Relaxed structures: ZrPd2Cu

Films of ZrPd2Cu with (100) faces were cut to different thicknesses. Each has the bulk's composition, and bare surfaces. Indices refer to the conventional cell of the ordered crystal (Pmmn). The in-plane lattice was held at the bulk's, and all atoms relaxed.

The (100) surface of ZrPd2Cu (Pmmn), 4.6 Å film, relaxed in r2SCAN:
8
Lattice="5.5675 0 0 0 4.8622 0 0 0 15.2772" pbc="T T F"
Pd 1.411 1.216 6.171
Pd 4.156 1.216 6.171
Cu 2.784 3.647 6.763
Zr 0 3.647 6.919
Zr 2.784 1.216 8.358
Cu 0 1.216 8.514
Pd 1.372 3.647 9.106
Pd 4.195 3.647 9.106

The (100) surface of ZrPd2Cu (Pmmn), 4.6 Å film, relaxed in PBEsol:
8
Lattice="5.5253 0 0 0 4.8303 0 0 0 15.2772" pbc="T T F"
Pd 1.402 1.208 6.189
Pd 4.124 1.208 6.189
Cu 2.763 3.623 6.772
Zr 0 3.623 6.904
Zr 2.763 1.208 8.373
Cu 0 1.208 8.505
Pd 1.361 3.623 9.088
Pd 4.164 3.623 9.088

The (100) surface of ZrPd2Cu (Pmmn), 6.8 Å film, relaxed in r2SCAN:
12
Lattice="5.5675 0 0 0 4.8622 0 0 0 17.5543" pbc="T T F"
Pd 1.442 1.552 6.539
Pd 4.126 1.552 6.539
Cu 2.784 3.989 6.52
Zr 0 4.063 6.574
Zr 2.784 0.79 8.777
Cu 0 0.935 8.777
Pd 1.388 3.324 8.777
Pd 4.18 3.324 8.777
Pd 1.442 1.552 11.015
Pd 4.126 1.552 11.015
Cu 2.784 3.989 11.035
Zr 0 4.063 10.981

The (100) surface of ZrPd2Cu (Pmmn), 6.8 Å film, relaxed in PBEsol:
12
Lattice="5.5253 0 0 0 4.8303 0 0 0 17.5543" pbc="T T F"
Cu 2.763 3.967 6.537
Pd 1.428 1.548 6.559
Pd 4.097 1.548 6.559
Zr 0 4.036 6.58
Zr 2.763 0.783 8.777
Cu 0 0.913 8.777
Pd 1.375 3.296 8.777
Pd 4.15 3.296 8.777
Pd 1.428 1.548 10.995
Pd 4.097 1.548 10.995
Zr 0 4.036 10.974
Cu 2.763 3.967 11.017
